Relaxed structures: RuGe

A uniaxial stress strained RuGe along [110]. Positive strain is tensile. The atoms and the rest of the lattice relaxed, so that the only stress is the imposed one.

RuGe (P213), -1% uniaxial strain along [110], relaxed in PBEsol (VASP):
{"group": "P2_1", "cell": {"a": 4.806, "b": 4.859, "c": 4.808, "beta": 90.59}, "sites": [["Ge", "2a", 0.0875, 0.5855, 0.3391], ["Ge", "2a", 0.4125, 0.4135, 0.8383], ["Ru", "2a", 0.1189, 0.1207, 0.1293], ["Ru", "2a", 0.3815, 0.8803, 0.6298]]}

RuGe (P213), -2% uniaxial strain along [110], relaxed in PBEsol (VASP):
{"group": "P2_1", "cell": {"a": 4.781, "b": 4.889, "c": 4.786, "beta": 91.18}, "sites": [["Ge", "2a", 0.0877, 0.5837, 0.3411], ["Ge", "2a", 0.4121, 0.4143, 0.8394], ["Ru", "2a", 0.1176, 0.1212, 0.1288], ["Ru", "2a", 0.3832, 0.8808, 0.6295]]}

RuGe (P213), -3% uniaxial strain along [110], relaxed in PBEsol (VASP):
{"group": "P2_1", "cell": {"a": 4.753, "b": 4.923, "c": 4.767, "beta": 91.77}, "sites": [["Ge", "2a", 0.088, 0.5815, 0.3434], ["Ge", "2a", 0.4115, 0.4154, 0.8407], ["Ru", "2a", 0.1163, 0.1217, 0.128], ["Ru", "2a", 0.385, 0.8814, 0.6288]]}

RuGe (P213), -3% uniaxial strain along [110], other dimensions held, relaxed in PBEsol (VASP):
{"group": "P2_1", "cell": {"a": 4.759, "b": 4.831, "c": 4.759, "beta": 91.74}, "sites": [["Ge", "2a", 0.1586, 0.4149, 0.9118], ["Ge", "2a", 0.3389, 0.0879, 0.4113], ["Ru", "2a", 0.1322, 0.6166, 0.3846], ["Ru", "2a", 0.369, 0.8806, 0.8834]]}
